MgDy4Co (F-43m)

The starting structure is Materials Project mp-1212913.

Method
VASP relaxed the atoms and the lattice in PBE, with PBE PAW potentials (Mg, Co, Dy_3), a 520 eV cutoff, Gaussian smearing of 0.1 eV and 4×4×4 k-points along the computed cell's own vectors. The spins are collinear and spin–orbit coupling is left out, so no moment has an orbital part. An atom's moment is the part within a sphere round it, so the atoms' moments needn't add up to the cell's.

Computing times, on virtual CPUs of a shared Intel Xeon server
Method | k-points | Work | Runs | Total CPU time
PBE (VASP) | 4×4×4 | 1 cell of 24 atoms, relaxed | 4 | 4.4 h
A total includes any relaxation, mostly from another method's geometry, and further runs for band edges, spin states, other properties or references, whose cells and meshes can differ.

The 4f electrons of Dy are frozen in the core, as in Dy³⁺, so no computed moment includes theirs. By Hund's rules the free ion has 10 μB, from spin and orbit together, and a crystal's field can lower that. The PBE formation energy is against the pure elements, each relaxed by the same method, and has no fitted corrections. In a test on known compounds, such values lay typically 0.05 eV per atom from measured enthalpies, and over 0.18 in one case of ten. It doesn't show whether the crystal is stable against other compounds.

Results
Property | Method and value
Net spin moment of the 24-atom cell, without the 4f electrons of Dy | PBE gives 0.00 μB
Formation energy | PBE gives −0.155 eV/atom
Volume | PBE gives 25.78 Å³ per atom

In PBE the state given has no atom with a moment of 0.1 μB or more, and no gap or one of under 0.1 eV. Its spins started with sizes of 2.5 μB on Co. The crystal was first relaxed from a start with parallel spins, and two other patterns of signs were then tried at that geometry. Both ended with much the same moments as the first. An order that wasn't tried may lie lower. The relaxation kept the symmetry of the atoms and their starting spins. Any distortions of under 0.02 Å were then averaged out.

Structure
The crystal is cubic (F-43m). Its 24-atom cell in extended XYZ format, in Å:
24
Lattice="0 6.7634 6.7634 6.7634 0 6.7634 6.7634 6.7634 0" pbc="T T T"
Mg 7.835 12.455 7.835
Mg 12.455 12.455 12.455
Mg 12.455 7.835 7.835
Mg 7.835 7.835 12.455
Co 8.667 4.86 8.667
Co 4.86 4.86 4.86
Co 4.86 8.667 8.667
Co 8.667 8.667 4.86
Dy 9.286 6.763 6.763
Dy 4.241 6.763 6.763
Dy 6.763 6.763 9.286
Dy 6.763 6.763 4.241
Dy 6.763 4.241 6.763
Dy 6.763 9.286 6.763
Dy 7.611 10.145 10.145
Dy 12.679 10.145 10.145
Dy 10.145 10.145 7.611
Dy 10.145 10.145 12.679
Dy 10.145 12.679 10.145
Dy 10.145 7.611 10.145
Dy 4.655 2.109 4.655
Dy 2.109 2.109 2.109
Dy 2.109 4.655 4.655
Dy 4.655 4.655 2.109

Spin moments in μB, without the 4f electrons of Dy, in the same order of atoms:
PBE: 0.00 0.00 0.00 0.00 0.00 0.00 0.00 0.00 0.00 0.00 0.00 0.00 0.00 0.00 0.00 0.00 0.00 0.00 0.00 0.00 0.00 0.00 0.00 0.00